Magnetic moments of Pr3LaCo8P8 (P4/mmm)

The starting structure is Materials Project mp-1222925.

Method
VASP relaxed the atoms and the lattice in PBE, with PBE PAW potentials (P, Co, La, Pr_3), a 520 eV cutoff, Gaussian smearing of 0.1 eV and 7×7×1 k-points along the computed cell's own vectors. The spins are collinear and spin–orbit coupling is left out, so no moment has an orbital part. An atom's moment is the part within a sphere round it, so the atoms' moments needn't add up to the cell's. In a test, such moments on V to Ni lay typically 0.2 to 0.4 μB from measured ordered moments. In a test, a search of spin orders like the one below ended with antiparallel spins for three in four known antiferromagnets, and with parallel ones for seven in eight ferromagnets.

Computing times, on virtual CPUs of a shared Intel Xeon server
Method | k-points | Work | Runs | Total CPU time
PBE (VASP) | 7×7×1 | 1 cell of 20 atoms, relaxed | 6 | 2.2 h
A total includes any relaxation, mostly from another method's geometry, and further runs for band edges, spin states, other properties or references, whose cells and meshes can differ.

The 4f electrons of Pr are frozen in the core, as in Pr³⁺, so no computed moment includes theirs. By Hund's rules the free ion has 3.2 μB, from spin and orbit together, and a crystal's field can lower that. The PBE formation energy is against the pure elements, each relaxed by the same method, and has no fitted corrections. In a test on known compounds, such values lay typically 0.05 eV per atom from measured enthalpies, and over 0.18 in one case of ten. It doesn't show whether the crystal is stable against other compounds.

Structure
The crystal is tetragonal (P4/mmm). Its 20-atom cell in fractional coordinates:
a, b, c = 3.8, 3.8, 21.729 Å; α, β, γ = 90°, 90°, 90°
P 0.5 0.5 0.0753
P 0 0 0.3233
P 0.5 0.5 0.5713
P 0 0 0.8192
P 0 0 0.1808
P 0.5 0.5 0.4287
P 0 0 0.6767
P 0.5 0.5 0.9247
Co 0 0.5 0.1281
Co 0.5 0 0.376
Co 0 0.5 0.624
Co 0.5 0 0.8719
Co 0.5 0 0.1281
Co 0 0.5 0.376
Co 0.5 0 0.624
Co 0 0.5 0.8719
La 0 0 0
Pr 0.5 0.5 0.2521
Pr 0 0 0.5
Pr 0.5 0.5 0.7479

Spin moments in μB, without the 4f electrons of Pr, in the same order of atoms:
PBE: 0.00 0.01 0.01 0.01 0.01 0.01 0.01 0.00 0.49 0.54 0.54 0.49 0.49 0.54 0.54 0.49 0.02 0.03 0.04 0.03

Results
Property | Method and value
Net spin moment of the 20-atom cell, without the 4f electrons of Pr | PBE gives 4.39 μB
Formation energy | PBE gives −0.986 eV/atom
Volume | PBE gives 15.69 Å³ per atom

In PBE the state given has parallel spins, and no gap or one of under 0.1 eV. Its spins started with sizes of 2.5 μB on Co. The crystal was first relaxed from a start with parallel spins, and two other patterns of signs were then tried at that geometry. The first state is the one given. The nearest other had antiparallel spins that cancel, and lay within 1 meV per atom of Co of it, above or below. So small a difference leaves the true order open. The relaxation kept the symmetry of the atoms and their starting spins. Any distortions of under 0.02 Å were then averaged out.

Experiment
The measured ordered moment of Co is 0.87 μB at 4 K (Tan et al., 2017; on samples of about this composition whose sites are disordered; it includes the orbital moment). The measured ordered moment of Pr is 2.47 μB at 4 K (Tan et al., 2017; on samples of about this composition whose sites are disordered; it includes the orbital moment).